Orthorhombic HfMoVN3 from first principles

HfMoVN3 was modelled from ZrMoCrN3 (Imm2; itself made from Zr2CrN3 by substitution) by replacing Cr by W, then replacing Zr by Hf, then replacing W by V.

The geometry is from PBEsol (our DFT code, 420 eV cutoff) under symmetry constraints. Values from the hybrid HSE06 (our DFT code) and the machine-learned potential PET-OMAD-S follow a separate relaxation.

Computing times, on virtual CPUs of a shared Intel Xeon server
Method | k-points | One run
PBEsol (our DFT code) | 12×12×12 | 2.2 min on 1 CPU
r2SCAN (VASP) | 12×12×12 | not given
MS-B86bl (VASP) | 12×12×12 | not given
HSE06 (our DFT code) | 10×10×10 | 5.1 min on 16 CPUs
RPA@r2SCAN (VASP) | n/a | not given
PET-OMAD-S | n/a | under 1 s on 1 CPU
One run is the wall time to compute the 6-atom cell from scratch, at fixed geometry with those k-points, plus any analysis of its bands, orbitals and charges, which differs between methods. The RPA's time for a cell covers about twenty starts of its program, on the primitive cell and several k-meshes, which count as one run.

A machine-learned potential finds that this structure, once disturbed, distorts and gains at least 56 meV per atom. HSE06 tends to make a metal's bands too wide and its moments too large, so a GGA is often nearer to measurement. The density of states is a broadened average over interpolated bands, and can be 20% or more from the value at the Fermi level itself. A review of the runs doubts the density of states and volume per atom from HSE06 (our DFT code), as this method may have relaxed the cell to another structure than the given one.

Formation energy (eV/atom): PBEsol gives −0.878, HSE06 gives −0.752, PET-OMAD-S gives −0.949
Volume per atom (Å³): PBEsol gives 10.28, HSE06 gives 10.49, PET-OMAD-S gives 10.26
Density of states at E_F (states/eV per atom): PBEsol gives 0.59, HSE06 gives 0.37

It has no band gap in PBEsol, and the states at the Fermi level are mainly Mo d and V d. It has none in HSE06 either.

At 0 K, PET-OMAD-S finds it unstable, with imaginary vibration at the zone centre (down to 253i cm⁻¹). The RPA's numerical error is about 5 meV per atom in a crystal with a clear gap and 15 in one without, or at times three times that, so it doesn't resolve smaller differences. In RPA@r2SCAN (VASP), at the PBEsol geometry and so with some strain energy, this crystal's formation energy from the elements is −0.717 eV/atom.

data_HfMoVN3
_symmetry_space_group_name_H-M 'Imm2'
_symmetry_Int_Tables_number 44
_cell_length_a 2.882
_cell_length_b 3.667
_cell_length_c 11.675
_cell_angle_alpha 90
_cell_angle_beta 90
_cell_angle_gamma 90
loop_
_atom_site_label
_atom_site_fract_x
_atom_site_fract_y
_atom_site_fract_z
N1 0 0.5 0.0021
N2 0 0 0.1684
N3 0 0 0.825
V1 0 0 0.0084
Hf1 0 0 0.3473
Mo1 0 0 0.6487